Relaxed structures: Cs2GeCl4Br2

Films of Cs2GeCl4Br2 were cut with (100) or (101) faces. Each has the bulk's composition, and bare surfaces. Indices refer to the conventional cell of the ordered crystal (I4/mmm). The in-plane lattice was held at the bulk's, and all atoms relaxed.

Cs2GeCl4Br2 (I4/mmm), relaxed in PBEsol (GPAW):
{"group": "I4/mmm", "cell": {"a": 7.408, "c": 10.058}, "sites": [["Br", "4e", 0, 0, 0.2464], ["Cl", "8h", 0.2215, 0.2215, 0], ["Cs", "4d", 0, 0.5, 0.25], ["Ge", "2a", 0, 0, 0]]}

Cs2GeCl4Br2 (I4/mmm), relaxed in r2SCAN (VASP):
{"group": "I4/mmm", "cell": {"a": 7.521, "c": 10.217}, "sites": [["Br", "4e", 0, 0, 0.2435], ["Cl", "8h", 0.2183, 0.2183, 0], ["Cs", "4d", 0, 0.5, 0.25], ["Ge", "2a", 0, 0, 0]]}

Cs2GeCl4Br2 (I4/mmm), relaxed in SCAN (VASP):
{"group": "I4/mmm", "cell": {"a": 7.506, "c": 10.104}, "sites": [["Br", "4e", 0, 0, 0.2458], ["Cl", "8h", 0.2188, 0.2188, 0], ["Cs", "4d", 0, 0.5, 0.25], ["Ge", "2a", 0, 0, 0]]}

Cs2GeCl4Br2 (I4/mmm), relaxed in AM05 (SIESTA):
{"group": "I4/mmm", "cell": {"a": 7.571, "c": 10.311}, "sites": [["Br", "4e", 0, 0, 0.243], ["Cl", "8h", 0.2198, 0.2198, 0], ["Cs", "4d", 0, 0.5, 0.25], ["Ge", "2a", 0, 0, 0]]}

The (100) surface of Cs2GeCl4Br2 (I4/mmm), 11.1 Å film, relaxed in HSE06 (VASP):
27
Lattice="7.6158 0 0 0 10.4688 0 0 0 23.6896" pbc="T T F"
Cl 2.15 5.234 6.45
Cl 5.465 5.234 6.45
Ge 3.808 5.234 8.009
Br 3.808 2.753 8.058
Br 3.808 7.716 8.058
Cs 0 2.825 8.159
Cs 0 7.644 8.159
Cl 2.186 5.234 9.714
Cl 5.429 5.234 9.714
Cl 1.626 0 10.207
Cl 5.99 0 10.207
Ge 0 0 11.845
Br 0 2.481 11.845
Cs 3.808 2.648 11.845
Cs 3.808 7.821 11.845
Br 0 7.987 11.845
Cl 1.626 0 13.483
Cl 5.99 0 13.483
Cl 2.186 5.234 13.976
Cl 5.429 5.234 13.976
Cs 0 2.825 15.53
Cs 0 7.644 15.53
Br 3.808 2.753 15.632
Br 3.808 7.716 15.632
Ge 3.808 5.234 15.681
Cl 2.15 5.234 17.24
Cl 5.465 5.234 17.24

The (100) surface of Cs2GeCl4Br2 (I4/mmm), 11.1 Å film, relaxed in PBEsol (GPAW):
27
Lattice="7.4079 0 0 0 10.0581 0 0 0 23.6896" pbc="T T F"
Cl 2.038 5.029 6.518
Cl 5.37 5.029 6.518
Br 3.704 2.546 8.133
Ge 3.704 5.029 8.084
Br 3.704 7.512 8.133
Cs 0 2.676 8.225
Cs 0 7.382 8.225
Cl 2.079 5.029 9.798
Cl 5.329 5.029 9.798
Cl 1.634 0 10.197
Cl 5.774 0 10.197
Ge 0 0 11.845
Br 0 2.48 11.845
Cs 3.704 2.538 11.845
Cs 3.704 7.52 11.845
Br 0 7.578 11.845
Cl 1.634 0 13.492
Cl 5.774 0 13.492
Cl 2.079 5.029 13.892
Cl 5.329 5.029 13.892
Cs 0 2.676 15.465
Cs 0 7.382 15.465
Br 3.704 2.546 15.556
Ge 3.704 5.029 15.606
Br 3.704 7.512 15.556
Cl 2.038 5.029 17.171
Cl 5.37 5.029 17.171

The (100) surface of Cs2GeCl4Br2 (I4/mmm), 11.1 Å film, relaxed in r2SCAN (VASP):
27
Lattice="7.5231 0 0 0 10.2201 0 0 0 23.6896" pbc="T T F"
Cl 2.099 5.11 6.468
Cl 5.424 5.11 6.468
Ge 3.762 5.11 8.036
Br 3.762 2.616 8.085
Br 3.762 7.604 8.085
Cs 0 2.711 8.166
Cs 0 7.509 8.166
Cl 2.131 5.11 9.749
Cl 5.392 5.11 9.749
Cl 1.637 0 10.198
Cl 5.886 0 10.198
Ge 0 0 11.845
Br 0 2.488 11.845
Cs 3.762 2.579 11.845
Cs 3.762 7.641 11.845
Br 0 7.732 11.845
Cl 1.637 0 13.492
Cl 5.886 0 13.492
Cl 2.131 5.11 13.94
Cl 5.392 5.11 13.94
Cs 0 2.711 15.524
Cs 0 7.509 15.524
Br 3.762 2.616 15.605
Br 3.762 7.604 15.605
Ge 3.762 5.11 15.654
Cl 2.099 5.11 17.222
Cl 5.424 5.11 17.222

The (100) surface of Cs2GeCl4Br2 (I4/mmm), 11.1 Å film, relaxed in AM05 (SIESTA):
27
Lattice="7.5691 0 0 0 10.3134 0 0 0 23.6896" pbc="T T F"
Cl 2.088 5.157 6.454
Cl 5.481 5.157 6.454
Ge 3.785 5.157 8.036
Br 3.785 2.646 8.085
Br 3.785 7.667 8.085
Cs 0 2.777 8.191
Cs 0 7.536 8.191
Cl 2.134 5.157 9.778
Cl 5.435 5.157 9.778
Cl 1.655 0 10.173
Cl 5.914 0 10.173
Ge 0 0 11.845
Br 0 2.508 11.845
Cs 3.785 2.604 11.845
Cs 3.785 7.709 11.845
Br 0 7.805 11.845
Cl 1.655 0 13.517
Cl 5.914 0 13.517
Cl 2.134 5.157 13.912
Cl 5.435 5.157 13.912
Cs 0 2.777 15.499
Cs 0 7.536 15.499
Br 3.785 2.646 15.604
Br 3.785 7.667 15.604
Ge 3.785 5.157 15.654
Cl 2.088 5.157 17.236
Cl 5.481 5.157 17.236

The (101) surface of Cs2GeCl4Br2 (I4/mmm), 11.9 Å film, relaxed in HSE06 (VASP):
18
Lattice="7.5098 -0.0264 0 -3.6251 6.5769 0 0 0 21.947" pbc="T T F"
Br 1.889 3.307 6.376
Cs 7.338 0.075 6.542
Cl 3.601 0.381 6.586
Cl 5.278 3.208 6.586
Ge 3.589 2.299 7.852
Cl 1.912 1.402 9.188
Cl 3.572 4.201 9.188
Br 5.284 1.293 9.381
Cs -0.157 4.52 9.434
Cs 3.429 2.394 12.513
Br -2.013 5.621 12.566
Cl -0.3 2.713 12.759
Cl 1.36 5.512 12.759
Ge -0.317 4.615 14.095
Cs 7.068 0.235 15.405
Cl -2.006 3.706 15.361
Cl -0.329 6.533 15.361
Br 1.383 3.607 15.571

The (101) surface of Cs2GeCl4Br2 (I4/mmm), 11.9 Å film, relaxed in PBEsol (GPAW):
18
Lattice="7.2615 0 0 -3.4829 6.3717 0 0 0 21.947" pbc="T T F"
Br 1.786 3.247 6.457
Cs 7.115 0.087 6.619
Cl 3.498 0.311 6.664
Cl 5.183 3.153 6.664
Ge 3.487 2.238 7.937
Cl 1.803 1.337 9.277
Cl 3.47 4.148 9.277
Br 5.182 1.233 9.464
Cs -0.139 4.389 9.475
Cs 3.327 2.334 12.472
Br -1.995 5.489 12.483
Cl -0.283 2.574 12.67
Cl 1.384 5.385 12.67
Ge -0.3 4.484 14.01
Cl 3.172 0.039 15.283
Cs 6.816 0.264 15.328
Cl 5.266 3.57 15.283
Br 1.401 3.475 15.49

The (101) surface of Cs2GeCl4Br2 (I4/mmm), 11.9 Å film, relaxed in r2SCAN (VASP):
18
Lattice="7.3764 -0.0011 0 -3.539 6.472 0 0 0 21.947" pbc="T T F"
Br 1.839 3.283 6.419
Cs 7.234 0.084 6.553
Cl 3.557 0.344 6.629
Cl 5.242 3.185 6.629
Ge 3.546 2.27 7.905
Cl 1.859 1.368 9.244
Cl 3.529 4.184 9.244
Br 5.25 1.26 9.433
Cs -0.139 4.456 9.458
Cs 3.376 2.371 12.489
Br -2.014 5.567 12.514
Cl -0.292 2.643 12.703
Cl 1.378 5.459 12.703
Ge -0.309 4.557 14.042
Cl 3.219 0.012 15.318
Cl 5.371 3.641 15.318
Cs 6.918 0.27 15.394
Br 1.398 3.544 15.528

The (101) surface of Cs2GeCl4Br2 (I4/mmm), 11.9 Å film, relaxed in SCAN (VASP):
18
Lattice="7.328 0.0183 0 -3.4987 6.4388 0 0 0 21.947" pbc="T T F"
Br 1.804 3.294 6.453
Cs 7.182 0.105 6.569
Cl 3.517 0.357 6.635
Cl 5.203 3.2 6.635
Ge 3.518 2.278 7.921
Cl 1.842 1.367 9.269
Cl 3.513 4.185 9.269
Br 5.229 1.263 9.433
Cs -0.137 4.445 9.468
Cs 3.37 2.366 12.479
Br -1.996 5.548 12.514
Cl -0.28 2.625 12.678
Cl 1.392 5.444 12.678
Ge -0.284 4.533 14.026
Cl 3.215 0.015 15.312
Cl 5.358 3.629 15.312
Cs 6.878 0.285 15.378
Br 1.43 3.516 15.494

The (101) surface of Cs2GeCl4Br2 (I4/mmm), 11.9 Å film, relaxed in AM05 (SIESTA):
18
Lattice="7.4323 -0.0076 0 -3.5715 6.5179 0 0 0 21.947" pbc="T T F"
Br 1.842 3.308 6.388
Cs 7.271 0.088 6.596
Cl 3.57 0.333 6.599
Cl 5.282 3.218 6.599
Ge 3.559 2.289 7.887
Cl 1.849 1.377 9.249
Cl 3.539 4.227 9.249
Br 5.27 1.275 9.436
Cs -0.145 4.486 9.438
Cs 3.4 2.384 12.509
Br -2.015 5.595 12.511
Cl -0.284 2.642 12.698
Cl 1.406 5.492 12.698
Ge -0.304 4.58 14.06
Cl 3.256 0.019 15.348
Cl 5.406 3.644 15.348
Cs 6.988 0.256 15.351
Br 1.413 3.562 15.559
